Relaxed structures: VAu2

Biaxial strain was applied to VAu2 in the (001) plane. Positive strain is tensile. The atoms and the rest of the lattice relaxed, so that the only stress is the imposed one.

VAu2 (Cmcm), -0.5% biaxial strain in the (001) plane, spin-polarized, relaxed in PBEsol:
{"group": "Cmcm", "cell": {"a": 8.375, "b": 4.755, "c": 4.787}, "sites": [["Au", "8g", 0.1631, 0.2769, 0.75], ["V", "4c", 0, 0.2203, 0.25]]}

VAu2 (Cmcm), -1% biaxial strain in the (001) plane, spin-polarized, relaxed in PBEsol:
{"group": "Cmcm", "cell": {"a": 8.333, "b": 4.731, "c": 4.801}, "sites": [["Au", "8g", 0.1633, 0.2764, 0.75], ["V", "4c", 0, 0.2209, 0.25]]}

VAu2 (Cmcm), -1.5% biaxial strain in the (001) plane, spin-polarized, relaxed in PBEsol:
{"group": "Cmcm", "cell": {"a": 8.291, "b": 4.707, "c": 4.819}, "sites": [["Au", "8g", 0.1634, 0.275, 0.75], ["V", "4c", 0, 0.2225, 0.25]]}

VAu2 (Cmcm), -1.5% biaxial strain in the (001) plane, other dimensions held, spin-polarized, relaxed in PBEsol (doubtful: the cell's symmetry or starting geometry may have kept it from a lower structure):
{"group": "Cmcm", "cell": {"a": 8.291, "b": 4.707, "c": 4.779}, "sites": [["Au", "8g", 0.1636, 0.2593, 0.75], ["V", "4c", 0, 0.2397, 0.25]]}
